Relaxed structures: Ge

One point defect at a time was put into pure Ge: Ge vacancy; Ge interstitial; F interstitial. The perfect cell has 48 atoms. Its lattice was held, and the atoms relaxed.

A neutral F interstitial in Ge (P63/mmc), 48-atom cell, relaxed in PBEsol:
{"group": "R32", "cell": {"a": 13.849, "c": 19.78}, "sites": [["F", "3b", 0, 0, 0.5], ["Ge", "18f", 0, 0.3333, 0.8957], ["Ge", "18f", 0, 0.8349, 0.5618], ["Ge", "18f", 0.0001, 0.1669, 0.3953], ["Ge", "18f", 0.0002, 0.1664, 0.0625], ["Ge", "18f", 0.0002, 0.8329, 0.8956], ["Ge", "18f", 0.0003, 0.1669, 0.2707], ["Ge", "18f", 0.0003, 0.8327, 0.7707], ["Ge", "18f", 0.0007, 0.6683, 0.6045]]}
